RuFeAl2 (P4/mmm)

The starting structure is that of FeAl (Pm-3m), with half of the Fe replaced by Ru in one ordered arrangement.

Method
The geometry is from PBEsol (VASP, 500 eV cutoff) under symmetry constraints. Values from the machine-learned potential SevenNet-0 follow a separate relaxation.

Computing times, on virtual CPUs of a shared server
Method | k-points | One run
PBEsol (VASP) | 14×14×7 | 4.2 min on 1 CPU
SevenNet-0 | n/a | under 1 s on 1 CPU
One run is the wall time to compute the 4-atom cell from scratch, at fixed geometry with those k-points, plus any analysis of its bands, orbitals and charges, which differs between methods.

A machine-learned potential finds that this structure, once disturbed, distorts and gains at least 11 meV per atom. The density of states is a broadened average over interpolated bands, and can be 20% or more from the value at the Fermi level itself. The Fermi velocity is from interpolated bands, which at times puts it 10 to 20% too low. Bulk RuFeAl2 was computed with parallel spins. At its relaxed geometry under PBEsol, the lower of two antiparallel starts ends within 15 meV per magnetic atom, so the true order is left open.

Structure
The crystal is tetragonal (P4/mmm). Its primitive cell in extended XYZ format, in Å:
4
Lattice="2.9258 0 0 0 2.9258 0 0 0 5.812" pbc="T T T"
Al 0 0 4.405
Al 0 0 1.407
Fe 1.463 1.463 0
Ru 1.463 1.463 2.906

Properties
Formation energy (eV/atom): PBEsol gives −0.484, SevenNet-0 gives −0.542
Spin moment per atom (μB): PBEsol gives 0.24
Volume per atom (Å³): PBEsol gives 12.44, SevenNet-0 gives 12.85
Bulk modulus (GPa): SevenNet-0 gives 145
Density of states at E_F (states/eV per atom): PBEsol gives 0.95
Mean Fermi velocity (10⁵ m/s): PBEsol gives 3.5

It has no band gap in PBEsol, and the states at the Fermi level are mainly Fe d and Ru d. With 18×18×9 k-points in place of 14×14×7, PBEsol gives a spin moment per atom of 0.21 μB.

Stability
At 0 K, SevenNet-0 finds it unstable, with imaginary vibration in a supercell of 16 atoms (down to 39i cm⁻¹).